Relaxed structures: Pb4Sn2S3Te3

One point defect at a time was put into Pb4Sn2S3Te3: Sn vacancy (next to 6 Te); Sn interstitial. The perfect cell has 48 atoms. Its lattice was held, and the atoms relaxed.

Pb4Sn2S3Te3 (P3m1), relaxed in r2SCAN:
{"group": "P3m1", "cell": {"a": 4.383, "c": 21.655}, "sites": [["Pb", "1a", 0, 0, 0.0709], ["Pb", "1a", 0, 0, 0.5872], ["Pb", "1b", "1/3", "2/3", 0.7408], ["Pb", "1c", "2/3", "1/3", 0.4338], ["S", "1b", "1/3", "2/3", 0.5071], ["S", "1b", "1/3", "2/3", 0.9917], ["S", "1c", "2/3", "1/3", 0.6614], ["Sn", "1b", "1/3", "2/3", 0.2521], ["Sn", "1c", "2/3", "1/3", 0.9226], ["Te", "1a", 0, 0, 0.3376], ["Te", "1a", 0, 0, 0.8327], ["Te", "1c", "2/3", "1/3", 0.1622]]}

A neutral Sn vacancy (next to 6 Te) in Pb4Sn2S3Te3 (P3m1), 48-atom cell, relaxed in r2SCAN:
{"group": "P3m1", "cell": {"a": 8.767, "c": 21.655}, "sites": [["Pb", "1a", 0, 0, 0.7384], ["Pb", "1b", "1/3", "2/3", 0.0823], ["Pb", "1b", "1/3", "2/3", 0.5808], ["Pb", "1c", "2/3", "1/3", 0.4198], ["Pb", "3d", 0.0037, 0.5018, 0.7342], ["Pb", "3d", 0.1636, 0.3272, 0.426], ["Pb", "3d", 0.3316, 0.1658, 0.0679], ["Pb", "3d", 0.3392, 0.1696, 0.5796], ["S", "1a", 0, 0, 0.5101], ["S", "1a", 0, 0, 0.9963], ["S", "1c", "2/3", "1/3", 0.6654], ["S", "3d", 0.1694, 0.3389, 0.667], ["S", "3d", 0.5008, 0.0015, 0.5123], ["S", "3d", 0.5114, 0.0228, 0.9985], ["Sn", "1c", "2/3", "1/3", 0.9286], ["Sn", "3d", 0.0028, 0.5014, 0.2475], ["Sn", "3d", 0.1642, 0.3285, 0.9177], ["Te", "1b", "1/3", "2/3", 0.3394], ["Te", "1b", "1/3", "2/3", 0.8371], ["Te", "1c", "2/3", "1/3", 0.1678], ["Te", "3d", 0.1662, 0.3324, 0.1685], ["Te", "3d", 0.3278, 0.1639, 0.3378], ["Te", "3d", 0.3289, 0.1645, 0.837]]}

A neutral Sn vacancy (next to 6 Te) in Pb4Sn2S3Te3 (P3m1), 48-atom cell, relaxed in PBEsol:
{"group": "P3m1", "cell": {"a": 8.657, "c": 21.181}, "sites": [["Pb", "1a", 0, 0, 0.7379], ["Pb", "1b", "1/3", "2/3", 0.0825], ["Pb", "1b", "1/3", "2/3", 0.5833], ["Pb", "1c", "2/3", "1/3", 0.419], ["Pb", "3d", 0.1652, 0.3305, 0.4311], ["Pb", "3d", 0.3293, 0.1647, 0.0705], ["Pb", "3d", 0.3372, 0.1686, 0.5834], ["Pb", "3d", 0.5002, 0.0004, 0.7386], ["S", "1a", 0, 0, 0.5087], ["S", "1a", 0, 0, 0.9936], ["S", "1c", "2/3", "1/3", 0.6628], ["S", "3d", 0.0022, 0.5011, 0.5083], ["S", "3d", 0.1663, 0.3325, 0.663], ["S", "3d", 0.5013, 0.0026, 0.9942], ["Sn", "1c", "2/3", "1/3", 0.9244], ["Sn", "3d", 0.1686, 0.3371, 0.9237], ["Sn", "3d", 0.5003, 0.0007, 0.2507], ["Te", "1b", "1/3", "2/3", 0.3375], ["Te", "1b", "1/3", "2/3", 0.8348], ["Te", "1c", "2/3", "1/3", 0.1639], ["Te", "3d", 0.1615, 0.323, 0.1669], ["Te", "3d", 0.3224, 0.1612, 0.3347], ["Te", "3d", 0.332, 0.166, 0.8349]]}

A neutral Sn interstitial in Pb4Sn2S3Te3 (P3m1), 48-atom cell, relaxed in r2SCAN:
{"group": "P3m1", "cell": {"a": 8.767, "c": 21.655}, "sites": [["Pb", "1a", 0, 0, 0.4351], ["Pb", "1b", "1/3", "2/3", 0.7184], ["Pb", "1c", "2/3", "1/3", 0.0725], ["Pb", "1c", "2/3", "1/3", 0.5825], ["Pb", "3d", 0.1643, 0.3285, 0.5832], ["Pb", "3d", 0.1777, 0.3554, 0.0817], ["Pb", "3d", 0.3381, 0.169, 0.733], ["Pb", "3d", 0.5007, 0.0014, 0.4361], ["S", "1a", 0, 0, 0.6583], ["S", "1b", "1/3", "2/3", 0.0032], ["S", "1b", "1/3", "2/3", 0.5083], ["S", "3d", 0.322, 0.161, 0.5066], ["S", "3d", 0.3691, 0.1846, 0.9861], ["S", "3d", 0.5077, 0.0154, 0.6563], ["Sn", "1a", 0, 0, 0.8647], ["Sn", "1a", 0, 0, 0.9968], ["Sn", "1b", "1/3", "2/3", 0.2556], ["Sn", "3d", 0.3262, 0.1631, 0.2595], ["Sn", "3d", 0.5057, 0.0114, 0.9218], ["Te", "1a", 0, 0, 0.1746], ["Te", "1c", "2/3", "1/3", 0.3446], ["Te", "1c", "2/3", "1/3", 0.8304], ["Te", "3d", 0.1692, 0.3384, 0.3405], ["Te", "3d", 0.1793, 0.3586, 0.8202], ["Te", "3d", 0.5016, 0.0033, 0.1676]]}

A neutral Sn interstitial in Pb4Sn2S3Te3 (P3m1), 48-atom cell, relaxed in PBEsol:
{"group": "P3m1", "cell": {"a": 8.657, "c": 21.181}, "sites": [["Pb", "1a", 0, 0, 0.4344], ["Pb", "1b", "1/3", "2/3", 0.7151], ["Pb", "1c", "2/3", "1/3", 0.0722], ["Pb", "1c", "2/3", "1/3", 0.5807], ["Pb", "3d", 0.0005, 0.5003, 0.4367], ["Pb", "3d", 0.1632, 0.3265, 0.5842], ["Pb", "3d", 0.1761, 0.3523, 0.0799], ["Pb", "3d", 0.3412, 0.1706, 0.7345], ["S", "1a", 0, 0, 0.6593], ["S", "1b", "1/3", "2/3", 0.5085], ["S", "1b", "1/3", "2/3", 0.9968], ["S", "3d", 0.3247, 0.1624, 0.5071], ["S", "3d", 0.3649, 0.1825, 0.9876], ["S", "3d", 0.5078, 0.0157, 0.6572], ["Sn", "1a", 0, 0, 0.8623], ["Sn", "1a", 0, 0, 0.9959], ["Sn", "1b", "1/3", "2/3", 0.2545], ["Sn", "3d", 0.3279, 0.1639, 0.2589], ["Sn", "3d", 0.5016, 0.0033, 0.9228], ["Te", "1a", 0, 0, 0.17], ["Te", "1c", "2/3", "1/3", 0.3431], ["Te", "1c", "2/3", "1/3", 0.8311], ["Te", "3d", 0.1691, 0.3381, 0.341], ["Te", "3d", 0.183, 0.366, 0.822], ["Te", "3d", 0.5019, 0.0039, 0.1678]]}
